Relaxed structures: Mo2V2Se7Te

In Mo2V2Se7Te, one V atom in 4 (next to 4 Se and 2 Te) was replaced by Sc or Cr. All runs used one cell of 24 atoms, in which the atoms and the lattice relaxed.

Mo2V2Se7Te (Cm), spin-polarized, relaxed in rVV10:
{"group": "Cm", "cell": {"a": 26.979, "b": 3.395, "c": 5.879, "beta": 102.58}, "sites": [["Mo", "2a", 0.3725, 0, 0.7057], ["Mo", "2a", 0.3727, 0.5, 0.2066], ["Se", "2a", 0.0678, 0.5, 0.9008], ["Se", "2a", 0.1878, 0, 0.5217], ["Se", "2a", 0.1903, 0.5, 0.0228], ["Se", "2a", 0.309, 0.5, 0.4759], ["Se", "2a", 0.3092, 0, 0.9762], ["Se", "2a", 0.4361, 0, 0.102], ["Se", "2a", 0.4363, 0.5, 0.6042], ["Te", "2a", 0.0586, 0, 0.3922], ["V", "2a", 0.1293, 0, 0.8013], ["V", "2a", 0.1299, 0.5, 0.2906]]}

Sc substituting for V (next to 4 Se and 2 Te) in Mo2V2Se7Te (Cm), 1 in 4, spin-polarized, relaxed in rVV10:
24
Lattice="-1.2501 3.3904 5.8506 1.2497 3.3905 -5.8507 -13.6067 -1.6945 0.1894" pbc="T T T"
V -2.535 3.423 -4.635
Se -11.083 1.695 -3.356
Se -4.504 3.467 -3.063
Se -7.825 1.698 -2.651
Te -1.001 3.477 -2.317
Sc -3.26 1.695 -1.65
V -3.213 5.085 -1.642
Mo -9.872 1.696 -1.059
Se -11.709 0.001 -0.418
Se -11.704 3.391 -0.409
Se -5.131 5.085 -0.068
Se -5.251 1.695 -0.006
Se -8.456 -0.001 0.269
Se -8.454 3.393 0.27
Se -1.955 1.695 0.641
Se -2.029 5.086 0.6
V -3.785 3.358 1.216
Mo -10.493 0.001 1.87
Mo -10.488 3.391 1.874
Se -12.334 1.697 2.493
Se -5.754 3.313 2.787
Se -9.075 1.694 3.201
Te -2.251 3.304 3.534
Mo -11.124 1.696 4.79

Cr substituting for V (next to 4 Se and 2 Te) in Mo2V2Se7Te (Cm), 1 in 4, spin-polarized, relaxed in rVV10:
24
Lattice="-1.2163 3.3803 5.7323 1.2169 3.3803 -5.7322 -13.4819 -1.6915 0.129" pbc="T T T"
V -2.506 3.378 -4.582
Se -11.04 1.689 -3.348
Se -4.407 3.371 -2.937
Se -7.753 1.688 -2.645
Te -1.125 3.371 -2.237
Cr -3.137 1.691 -1.615
V -3.151 5.071 -1.621
Mo -9.803 1.688 -1.086
Se -11.643 -0.002 -0.469
Se -11.644 3.379 -0.471
Se -5.093 1.691 -0.089
Se -5.114 5.071 -0.082
Se -8.364 -0.001 0.221
Se -8.365 3.378 0.221
Se -1.95 1.691 0.576
Se -1.935 5.071 0.585
V -3.723 3.383 1.15
Mo -10.407 -0.002 1.786
Mo -10.408 3.379 1.785
Se -12.256 1.688 2.385
Se -5.623 3.391 2.795
Se -8.969 1.689 3.087
Te -2.341 3.39 3.495
Mo -11.018 1.689 4.647
